Computed properties of Cs2MnCoI6 (P-3m1)

Cs2MnCoI6 was built from Cs2MnNiI6 (P-3m1; itself made from CsMnI3 by substitution) by replacing Ni by Co.

Method
VASP relaxed the cell in PBE, with PBE PAW potentials (Mn_pv, Co, I, Cs_sv), a 500 eV cutoff, Gaussian smearing of 0.1 eV. A copy was also relaxed with the machine-learned potential PET-OMat-S.

Computing times, on virtual CPUs of a shared server
Method | k-points | One run
PBE (VASP) | 5×5×5 | 2.9 min on 12 CPUs
PET-OMat-S | n/a | under 1 s on 1 CPU
One run is the wall time to compute the 10-atom cell from scratch, at fixed geometry with those k-points, plus any analysis of its bands, orbitals and charges, which differs between methods.

PBE often misses the gap of magnetic compounds like this one. The formation energy's elemental references include the I2 molecule and antiferromagnetic fcc Mn. Bulk Cs2MnCoI6 was computed with one antiparallel order, which can lower its symmetry. At its relaxed geometry under PBE, the parallel order ends about 40 meV per magnetic atom higher, and no other order was tried.

Structure
The crystal is trigonal (P-3m1). Its primitive cell in POSCAR format:
Cs2MnCoI6
1.0
7.182 4.1465 0
-7.182 4.1465 0
0 0 6.8731
Mn Co I Cs
1 1 6 2
Direct
0 0 0.5
0 0 0
0.1577 0.3154 0.2437
0.8423 0.1577 0.7563
0.3154 0.1577 0.7563
0.6846 0.8423 0.2437
0.1577 0.8423 0.2437
0.8423 0.6846 0.7563
0.3333 0.6667 0.7476
0.6667 0.3333 0.2524

Properties
Method | Formation energy (eV/atom) | Spin moment per atom (μB) | Volume per atom (Å³) | Bulk modulus (GPa)
PBE | −0.886 | 0.20 | 40.94 | n/a
PET-OMat-S | −0.904 | n/a | 41.27 | 9

It has no band gap in PBE, and the states at the Fermi level are mainly Co d.

Stability
At 0 K, PET-OMat-S finds no imaginary vibration in a supercell of 80 atoms.